Crystal record: LiCo2O4 (Fd-3m)

LiCo2O4 was modelled from LiMn2O4 (Fd-3m) by replacing Mn by Co.

How was it computed?
Structure relaxed by r2SCAN in our DFT code. Relaxed separately: PBEsol (VASP) and the machine-learned potential PET-OMat-S.

Computing times, on virtual CPUs of a shared Intel Xeon (Granite Rapids) server
Method | k-points | One run
r2SCAN (our DFT code) | 7×7×7 | 2.9 min on 2 CPUs
r2SCAN (VASP) | 7×7×7 | not given
PBEsol (VASP) | 7×7×7 | not given
r2SCAN (our DFT code, second run) | 7×7×7 | 3.1 min on 1 CPU
HSE03 (our DFT code) | 4×4×4 | 2.5 min on 4 CPUs
PET-OMat-S | n/a | under 1 s on 1 CPU
One run is the wall time to compute the 14-atom cell from scratch, at fixed geometry with those k-points, plus any analysis of its bands, orbitals and charges, which differs between methods.

Bulk LiCo2O4 was computed with parallel spins. At its relaxed geometry under PBEsol, one antiparallel start ends about 20 meV per magnetic atom higher, and no other order was tried.

What does the calculation predict?
Property | Method and value
Formation energy (eV/atom) | r2SCAN gives −1.529, PBEsol gives −1.427
Spin moment per atom (μB) | r2SCAN gives 0.14, PBEsol gives 0.14
Volume per atom (Å³) | r2SCAN gives 8.89, PBEsol gives 8.91, PET-OMat-S gives 9.27
Bulk modulus (GPa) | PET-OMat-S gives 124

It has no band gap in r2SCAN, and the states at the Fermi level are mainly Co d.

What has been measured?
A sample of this composition has been made, with a cell that fits P2/m (Motohashi et al., 2009).

What is known of its stability?
At 0 K, PET-OMat-S finds no imaginary vibration at the zone centre.

Where are the atoms?
The crystal is cubic (Fd-3m). Its primitive cell in POSCAR format:
LiCo2O4
1.0
0 3.9627 3.9627
3.9627 0 3.9627
3.9627 3.9627 0
Li O Co
2 8 4
Direct
0.25 0.25 0.25
0 0 0
0.3885 0.3885 0.3885
0.4155 0.8615 0.8615
0.3885 0.3885 0.8345
0.8615 0.4155 0.8615
0.8345 0.3885 0.3885
0.8615 0.8615 0.8615
0.3885 0.8345 0.3885
0.8615 0.8615 0.4155
0.625 0.625 0.625
0.125 0.625 0.625
0.625 0.625 0.125
0.625 0.125 0.625